Trigonal CuAg2Sn3Sb3 from first principles

CuAg2Sn3Sb3 was modelled from CuSnSb (P3m1) by replacing 66.7% of the Cu by Ag in an ordered pattern.

Method
The geometry is from r2SCAN+rVV10 (500 eV cutoff) under symmetry constraints. Single-point runs followed with the hybrid HSE06 and the hybrid HISS. Values from rVV10 follow a separate relaxation.

Computing times, on virtual CPUs of a shared AMD EPYC server
Method | k-points | One run
r2SCAN+rVV10 | 6×6×6 | 2.1 min on 1 CPU
rVV10 | 6×6×6 | 94 s on 1 CPU
HSE06 | 6×6×6 | 96 s on 8 CPUs
HISS | 6×6×6 | 96 s on 8 CPUs
One run is the wall time to compute the 9-atom cell from scratch, at fixed geometry with those k-points, plus any analysis of its bands, orbitals and charges, which differs between methods.

r2SCAN+rVV10: This metal's shear constants change too much with the k-mesh or smearing to give. HSE06 tends to make a metal's bands too wide and its moments too large, so a GGA is often nearer to measurement. HISS tends to make a metal's bands too wide and its moments too large, so a GGA is often nearer to measurement. HISS is a doubly range-separated hybrid on PBE, with exact exchange only at middle range. The density of states is a broadened average over interpolated bands, and can be 20% or more from the value at the Fermi level itself.

Structure
The crystal is trigonal (R3). Its primitive cell in fractional coordinates:
a, b, c = 6.364, 6.364, 6.364 Å; α, β, γ = 68.23°, 68.23°, 68.23°
Ag 0.9998 0.9998 0.9998
Ag 0.3446 0.3446 0.3446
Cu 0.6692 0.6692 0.6692
Sn 0.0804 0.4597 0.7867
Sn 0.4597 0.7867 0.0804
Sn 0.7867 0.0804 0.4597
Sb 0.5642 0.2645 0.8947
Sb 0.8947 0.5642 0.2645
Sb 0.2645 0.8947 0.5642

Properties
Property | Method and value
Formation energy (eV/atom) | r2SCAN+rVV10 gives 0.137, rVV10 gives 0.103
Volume per atom (Å³) | r2SCAN+rVV10 gives 23.78, rVV10 gives 26.42
Bulk modulus (GPa) | r2SCAN+rVV10 gives 67
Density of states within 0.4 eV of E_F (states/eV per atom) | r2SCAN+rVV10 gives 0.43, HSE06 gives 0.38, rVV10 gives 0.49, HISS gives 0.36

It has no band gap in r2SCAN+rVV10, and the states at the Fermi level are mainly Sb p and Sn p. It has none in HSE06 or HISS either.

Stability
In r2SCAN+rVV10 it is unstable against its elements.